Computed properties of CrPt5 (Cmmm)

This crystal was built from CrNi5 (Cmmm) by replacing Ni by Pt.

How was it computed?
The geometry is from PBEsol (VASP, 500 eV cutoff) under symmetry constraints. Values from the machine-learned potential PET-OMat-S follow a separate relaxation.

Computing times, on virtual CPUs of a shared Intel Xeon server
Method | k-points | One run
PBEsol (VASP) | 11×11×11 | not given
MGGAC (VASP) | 11×11×11 | not given
r2SCAN+rVV10 (VASP) | 11×11×11 | not given
PET-OMat-S | n/a | under 1 s on 1 CPU
PBEsol+DMFT (w2dynamics) | 10×10×10 | 7 min on 8 CPUs
One run is the wall time to compute the 6-atom cell from scratch, at fixed geometry with those k-points, plus any analysis of its bands, orbitals and charges, which differs between methods. DMFT's k-points and times are for primitive cells, which can have fewer atoms, and one run covers its bands and all the iterations of its loop.

The anisotropy is the energy with the spins across an axis, as a mean over such directions, less that with them along it. Here that axis is the orthorhombic axis of 11.65 Å. It is the spin-orbit part alone, with no dipolar or shape energy, for a perfectly ordered crystal at 0 K, from the magnetic force theorem on a finer k-mesh than the one listed (in the first method, 18×18×17). In tests on 17 metals, PBEsol gave the measured sign for 16, but came within a factor of two for only 10. Bulk CrPt5 was computed with parallel spins. At its relaxed geometry under PBEsol, one antiparallel start ends within 15 meV per magnetic atom, so the true order is left open.

Where are the atoms?
The crystal is orthorhombic (Cmmm). Its primitive cell in fractional coordinates:
a, b, c = 6.134, 6.134, 3.895 Å; α, β, γ = 90°, 90°, 143.37°
Cr 0 0 0
Pt 0.5 0.5 0.5
Pt 0.6604 0.3396 0
Pt 0.3396 0.6604 0
Pt 0.8359 0.1641 0.5
Pt 0.1641 0.8359 0.5

What is known of its stability?
At 0 K, PET-OMat-S finds no imaginary vibration in a supercell of 48 atoms.

What does the calculation predict?
Property | PBEsol | PET-OMat-S
Formation energy (eV/atom) | −0.168 | −0.188
Spin moment per atom (μB) | 0.41 | n/a
Volume per atom (Å³) | 14.57 | 15.07
Magnetocrystalline anisotropy (positive for an easy axis), in meV/atom | −0.022 | n/a

It has no band gap in PBEsol, and the states at the Fermi level are mainly Pt d and Cr d. In GPAW, PBEsol gives a magnetocrystalline anisotropy (positive for an easy axis) of 0.000 meV/atom. With levels on about a quarter more k-points along each axis than its usual fine mesh, PBEsol gives a magnetocrystalline anisotropy (positive for an easy axis) of 0.003 meV/atom. MGGAC in the program VASP disagrees on the spin moment per atom, giving 0.64 μB. Dynamical mean-field theory (PBEsol+DMFT in w2dynamics; U = 4.5 eV and J = 0.7 eV on Cr d) describes the paramagnet at 600 K. Such results depend on U and J. The paramagnet is a bad metal, in which d electrons of Cr scatter too strongly to form quasiparticles, so it has no mass enhancement. It has unscreened d moments of up to 3.2 μB.